Computed properties of Sc4Ir2Au (R-3m)

Sc4Ir2Au was modelled from Sc4Ir2Pt (R-3m) by replacing Pt by Au.

The DFT code relaxed the cell in r2SCAN, with the DFT code's soft PAW datasets, plane waves to 500 eV, Gaussian smearing of 0.1 eV. A copy was also relaxed with PBEsol and the machine-learned potential MACE-MPA-0.

Computing times, on virtual CPUs of a shared AMD EPYC server
Method | k-points | One run
r2SCAN | 10×10×10 | 86 s on 1 CPU
PBEsol | 10×10×10 | 66 s on 1 CPU
r2SCAN+SOC | 10×10×10 | 1.9 min on 2 CPUs
HSE06 | 8×8×8 | 64 s on 8 CPUs
HISS | 8×8×8 | 56 s on 8 CPUs
MACE-MPA-0 | n/a | under 1 s on 1 CPU
One run is the wall time to compute the 7-atom cell from scratch, at fixed geometry with those k-points, plus any analysis of its bands, orbitals and charges, which differs between methods.

The resistivity is only the part that phonons cause in a perfect, ordered crystal, by the Boltzmann equation with harmonic phonons and no thermal expansion. In tests, half of 74 compounds measured 1.1 to 2 times r2SCAN's value, or 1.2 to 2.1 times PBEsol's, in part from their defects. A quarter measured more, carbides often several times as much, and a few about a third less than was computed. Spin-orbit coupling is left out, and can matter with Au or Ir: in tests with Ta, W, Re, Ir and Pt, leaving it out put the resistivity 4 to 36% low. The mean over directions is the inverse of the mean conductivity, and is near a polycrystal's value.

data_Sc4Ir2Au
_symmetry_space_group_name_H-M 'R-3m'
_symmetry_Int_Tables_number 166
_cell_length_a 4.586
_cell_length_b 4.586
_cell_length_c 22.172
_cell_angle_alpha 90
_cell_angle_beta 90
_cell_angle_gamma 120
loop_
_atom_site_label
_atom_site_fract_x
_atom_site_fract_y
_atom_site_fract_z
Sc1 0 0 0.1299
Sc2 0 0 0.3816
Ir1 0 0 0.2516
Au1 0 0 0

Property | r2SCAN | PBEsol | MACE-MPA-0
Formation energy (eV/atom) | −0.947 | −0.834 | −0.838
Volume per atom (Å³) | 19.23 | 18.80 | 19.50
Resistivity from phonons at 300 K (mean over directions), in μΩ cm | 18.2 | 17.7 | n/a
Bulk modulus (GPa) | n/a | 129 | 110

It has no band gap in r2SCAN. It has none in HSE06 or HISS either.

At 0 K, r2SCAN finds no imaginary vibration in a supercell of 448 atoms.